Relaxed structures: BaGa4Al3

In BaGa4Al3, one Al atom in 12 (8-fold site) was replaced by Zn, Sn or Hg. All runs used one cell of 32 atoms, in which the atoms and the lattice relaxed.

BaGa4Al3 (P4/mmm), relaxed in PBEsol:
{"group": "P4/mmm", "cell": {"a": 4.683, "c": 7.699}, "sites": [["Al", "1b", 0, 0, 0.5], ["Al", "2h", 0.5, 0.5, 0.1714], ["Ba", "1a", 0, 0, 0], ["Ga", "4i", 0, 0.5, 0.3302]]}

BaGa4Al3 (P4/mmm), relaxed in r2SCAN+SOC:
{"group": "P4/mmm", "cell": {"a": 4.713, "c": 7.763}, "sites": [["Al", "1b", 0, 0, 0.5], ["Al", "2h", 0.5, 0.5, 0.1725], ["Ba", "1a", 0, 0, 0], ["Ga", "4i", 0, 0.5, 0.3318]]}

BaGa4Al3 (P4/mmm), relaxed in HSE06:
{"group": "P4/mmm", "cell": {"a": 4.726, "c": 7.791}, "sites": [["Al", "1b", 0, 0, 0.5], ["Al", "2h", 0.5, 0.5, 0.1707], ["Ba", "1a", 0, 0, 0], ["Ga", "4i", 0, 0.5, 0.3311]]}

Zn substituting for Al (8-fold site) in BaGa4Al3 (P4/mmm), 1 in 12, relaxed in r2SCAN:
{"group": "I4/mmm", "cell": {"a": 9.365, "c": 15.617}, "sites": [["Al", "2b", 0, 0, 0.5], ["Al", "4c", 0, 0.5, 0], ["Al", "16m", 0.2495, 0.2495, 0.1643], ["Ba", "4d", 0, 0.5, 0.25], ["Ba", "4e", 0, 0, 0.2514], ["Ga", "16n", 0, 0.2459, 0.0838], ["Ga", "16n", 0, 0.2508, 0.4154], ["Zn", "2a", 0, 0, 0]]}

Zn substituting for Al (8-fold site) in BaGa4Al3 (P4/mmm), 1 in 12, relaxed in PBEsol:
{"group": "I4/mmm", "cell": {"a": 9.3, "c": 15.487}, "sites": [["Al", "2b", 0, 0, 0.5], ["Al", "4c", 0, 0.5, 0], ["Al", "16m", 0.2495, 0.2495, 0.1649], ["Ba", "4d", 0, 0.5, 0.25], ["Ba", "4e", 0, 0, 0.2515], ["Ga", "16n", 0, 0.2453, 0.0843], ["Ga", "16n", 0, 0.2508, 0.4147], ["Zn", "2a", 0, 0, 0]]}

Zn substituting for Al (8-fold site) in BaGa4Al3 (P4/mmm), 1 in 12, relaxed in r2SCAN+SOC:
{"group": "I4/mmm", "cell": {"a": 9.366, "c": 15.608}, "sites": [["Al", "2b", 0, 0, 0.5], ["Al", "4c", 0, 0.5, 0], ["Al", "16m", 0.2495, 0.2495, 0.1643], ["Ba", "4d", 0, 0.5, 0.25], ["Ba", "4e", 0, 0, 0.2514], ["Ga", "16n", 0, 0.2459, 0.0838], ["Ga", "16n", 0, 0.2508, 0.4154], ["Zn", "2a", 0, 0, 0]]}

Zn substituting for Al (8-fold site) in BaGa4Al3 (P4/mmm), 1 in 12, relaxed in HSE06:
{"group": "I4/mmm", "cell": {"a": 9.388, "c": 15.676}, "sites": [["Al", "2b", 0, 0, 0.5], ["Al", "4c", 0, 0.5, 0], ["Al", "16m", 0.2495, 0.2495, 0.1653], ["Ba", "4d", 0, 0.5, 0.25], ["Ba", "4e", 0, 0, 0.2513], ["Ga", "16n", 0, 0.2468, 0.0842], ["Ga", "16n", 0, 0.2507, 0.415], ["Zn", "2a", 0, 0, 0]]}

Sn substituting for Al (8-fold site) in BaGa4Al3 (P4/mmm), 1 in 12, relaxed in r2SCAN:
{"group": "I4/mmm", "cell": {"a": 9.537, "c": 15.498}, "sites": [["Al", "2b", 0, 0, 0.5], ["Al", "4c", 0, 0.5, 0], ["Al", "16m", 0.2495, 0.2495, 0.3366], ["Ba", "4d", 0, 0.5, 0.25], ["Ba", "4e", 0, 0, 0.2485], ["Ga", "16n", 0, 0.2484, 0.4158], ["Ga", "16n", 0, 0.2615, 0.0861], ["Sn", "2a", 0, 0, 0]]}

Sn substituting for Al (8-fold site) in BaGa4Al3 (P4/mmm), 1 in 12, relaxed in PBEsol:
{"group": "I4/mmm", "cell": {"a": 9.474, "c": 15.362}, "sites": [["Al", "2b", 0, 0, 0.5], ["Al", "4c", 0, 0.5, 0], ["Al", "16m", 0.2495, 0.2495, 0.3361], ["Ba", "4d", 0, 0.5, 0.25], ["Ba", "4e", 0, 0, 0.2487], ["Ga", "16n", 0, 0.2485, 0.415], ["Ga", "16n", 0, 0.2613, 0.0869], ["Sn", "2a", 0, 0, 0]]}

Sn substituting for Al (8-fold site) in BaGa4Al3 (P4/mmm), 1 in 12, relaxed in r2SCAN+SOC:
{"group": "I4/mmm", "cell": {"a": 9.537, "c": 15.493}, "sites": [["Al", "2b", 0, 0, 0.5], ["Al", "4c", 0, 0.5, 0], ["Al", "16m", 0.2495, 0.2495, 0.3366], ["Ba", "4d", 0, 0.5, 0.25], ["Ba", "4e", 0, 0, 0.2485], ["Ga", "16n", 0, 0.2485, 0.4158], ["Ga", "16n", 0, 0.2615, 0.0861], ["Sn", "2a", 0, 0, 0]]}

Sn substituting for Al (8-fold site) in BaGa4Al3 (P4/mmm), 1 in 12, relaxed in HSE06:
{"group": "I4/mmm", "cell": {"a": 9.559, "c": 15.553}, "sites": [["Al", "2b", 0, 0, 0.5], ["Al", "4c", 0, 0.5, 0], ["Al", "16m", 0.2496, 0.2496, 0.3357], ["Ba", "4d", 0, 0.5, 0.25], ["Ba", "4e", 0, 0, 0.2486], ["Ga", "16n", 0, 0.2485, 0.4154], ["Ga", "16n", 0, 0.261, 0.0864], ["Sn", "2a", 0, 0, 0]]}

Hg substituting for Al (8-fold site) in BaGa4Al3 (P4/mmm), 1 in 12, relaxed in r2SCAN:
{"group": "I4/mmm", "cell": {"a": 9.441, "c": 15.625}, "sites": [["Al", "2b", 0, 0, 0.5], ["Al", "4c", 0, 0.5, 0], ["Al", "16m", 0.2499, 0.2499, 0.1642], ["Ba", "4d", 0, 0.5, 0.25], ["Ba", "4e", 0, 0, 0.2501], ["Ga", "16n", 0, 0.2491, 0.4153], ["Ga", "16n", 0, 0.2564, 0.0857], ["Hg", "2a", 0, 0, 0]]}

Hg substituting for Al (8-fold site) in BaGa4Al3 (P4/mmm), 1 in 12, relaxed in PBEsol:
{"group": "I4/mmm", "cell": {"a": 9.377, "c": 15.491}, "sites": [["Al", "2b", 0, 0, 0.5], ["Al", "4c", 0, 0.5, 0], ["Al", "16m", 0.25, 0.25, 0.1648], ["Ba", "4d", 0, 0.5, 0.25], ["Ba", "4e", 0, 0, 0.2501], ["Ga", "16n", 0, 0.2491, 0.4146], ["Ga", "16n", 0, 0.2557, 0.0864], ["Hg", "2a", 0, 0, 0]]}

Hg substituting for Al (8-fold site) in BaGa4Al3 (P4/mmm), 1 in 12, relaxed in r2SCAN+SOC:
{"group": "I4/mmm", "cell": {"a": 9.436, "c": 15.619}, "sites": [["Al", "2b", 0, 0, 0.5], ["Al", "4c", 0, 0.5, 0], ["Al", "16m", 0.2499, 0.2499, 0.1643], ["Ba", "4d", 0, 0.5, 0.25], ["Ba", "4e", 0, 0, 0.2501], ["Ga", "16n", 0, 0.2491, 0.4153], ["Ga", "16n", 0, 0.2558, 0.0856], ["Hg", "2a", 0, 0, 0]]}

Hg substituting for Al (8-fold site) in BaGa4Al3 (P4/mmm), 1 in 12, relaxed in HSE06:
{"group": "I4/mmm", "cell": {"a": 9.454, "c": 15.696}, "sites": [["Al", "2b", 0, 0, 0.5], ["Al", "4c", 0, 0.5, 0], ["Al", "16m", 0.2499, 0.2499, 0.1653], ["Ba", "4d", 0, 0.5, 0.25], ["Ba", "4e", 0, 0, 0.2503], ["Ga", "16n", 0, 0.249, 0.4149], ["Ga", "16n", 0, 0.2559, 0.086], ["Hg", "2a", 0, 0, 0]]}
